Relaxed structures: ThCN

In ThCN, every Th atom was replaced by Sc, Y, La or Lu. Each began in the structure of ThCN, and the atoms and the lattice relaxed within its symmetry.

ScCN (C2/m), relaxed in r2SCAN:
{"group": "C2/m", "cell": {"a": 6.148, "b": 3.454, "c": 6.603, "beta": 93.41}, "sites": [["C", "4i", 0.0705, 0.5, 0.5722], ["N", "4i", 0.0815, 0, 0.0865], ["Sc", "4i", 0.2365, 0, 0.7896]]}

ScCN (C2/m), relaxed in PBEsol:
{"group": "C2/m", "cell": {"a": 6.115, "b": 3.418, "c": 6.516, "beta": 92.89}, "sites": [["C", "4i", 0.0739, 0.5, 0.571], ["N", "4i", 0.0795, 0, 0.0864], ["Sc", "4i", 0.2385, 0, 0.7864]]}

YCN (C2/m), relaxed in r2SCAN:
{"group": "C2/m", "cell": {"a": 6.532, "b": 3.755, "c": 6.954, "beta": 94.32}, "sites": [["C", "4i", 0.0674, 0.5, 0.5689], ["N", "4i", 0.0806, 0, 0.0846], ["Y", "4i", 0.2374, 0, 0.7867]]}

YCN (C2/m), relaxed in PBEsol:
{"group": "C2/m", "cell": {"a": 6.494, "b": 3.714, "c": 6.852, "beta": 94.06}, "sites": [["C", "4i", 0.0706, 0.5, 0.5682], ["N", "4i", 0.0785, 0, 0.0842], ["Y", "4i", 0.2391, 0, 0.7834]]}

LuCN (C2/m), relaxed in r2SCAN:
{"group": "C2/m", "cell": {"a": 6.371, "b": 3.635, "c": 6.801, "beta": 93.9}, "sites": [["C", "4i", 0.0691, 0.5, 0.57], ["Lu", "4i", 0.2369, 0, 0.7866], ["N", "4i", 0.0825, 0, 0.0868]]}

LuCN (C2/m), relaxed in PBEsol:
{"group": "C2/m", "cell": {"a": 6.336, "b": 3.601, "c": 6.713, "beta": 93.62}, "sites": [["C", "4i", 0.0721, 0.5, 0.5695], ["Lu", "4i", 0.2389, 0, 0.7835], ["N", "4i", 0.0807, 0, 0.0862]]}

ScCN (C2/m), held on the lattice of ThCN, relaxed in r2SCAN:
{"group": "C2/m", "cell": {"a": 7.001, "b": 3.969, "c": 7.361, "beta": 94.55}, "sites": [["C", "4i", 0.0512, 0.5, 0.5749], ["N", "4i", 0.1718, 0, 0.882], ["Sc", "4i", 0.2062, 0, 0.1735]]}

ScCN (C2/m), held on the lattice of ThCN, relaxed in PBEsol:
{"group": "C2/m", "cell": {"a": 6.93, "b": 3.945, "c": 7.248, "beta": 94.09}, "sites": [["C", "4i", 0.0504, 0.5, 0.5769], ["N", "4i", 0.1716, 0, 0.8815], ["Sc", "4i", 0.2024, 0, 0.1736]]}
